Computed properties of CuSiP2 (I-42d)

CuSiP2 was derived from CuSnP2 (I-42d; itself made from ZnSnP2 by substitution) by replacing Sn by Si.

How was it computed?
We optimised the atoms and lattice with plane-wave PBE in GPAW, keeping the symmetry. For comparison we relaxed it with the machine-learned potential PET-OMat-S.

Computing times, on virtual CPUs of a shared server
Method | k-points | One run
PBE (GPAW) | 10×10×10 | 3.1 min on 4 CPUs
PET-OMat-S | n/a | under 1 s on 1 CPU
One run is the wall time to compute the 8-atom cell from scratch, at fixed geometry with those k-points, plus any analysis of its bands, orbitals and charges, which differs between methods.

The density of states is a broadened average over interpolated bands, and can be 20% or more from the value at the Fermi level itself. The formation energy's elemental references include orthorhombic P.

Where are the atoms?
Tetragonal, I-42d (No. 122), with a = 5.317 Å, c = 10.326 Å
P 8d (0.250, 1/4, 0.1250)
Cu 4a (0, 0, 0)
Si 4b (0, 0, 1/2)

What does the calculation predict?
Formation energy (eV/atom): PBE gives −0.138, PET-OMat-S gives −0.139
Volume per atom (Å³): PBE gives 18.25, PET-OMat-S gives 18.04
Bulk modulus (GPa): PET-OMat-S gives 89
Density of states at E_F (states/eV per atom): PBE gives 0.56

It has no band gap in PBE, and the states at the Fermi level are mainly P p and Cu d.

What is known of its stability?
At 0 K, PET-OMat-S finds no imaginary vibration in a supercell of 64 atoms.